Relaxed structures: AlRu

In AlRu, every Al atom was replaced by Si, Ti or Nb. Each began in the structure of AlRu, and the atoms and the lattice relaxed within its symmetry.

SiRu (Pm-3m), held on the lattice of AlRu, relaxed in PBE (VASP):
{"group": "Pm-3m", "cell": {"a": 3.003}, "sites": [["Ru", "1a", 0, 0, 0], ["Si", "1b", 0.5, 0.5, 0.5]]}
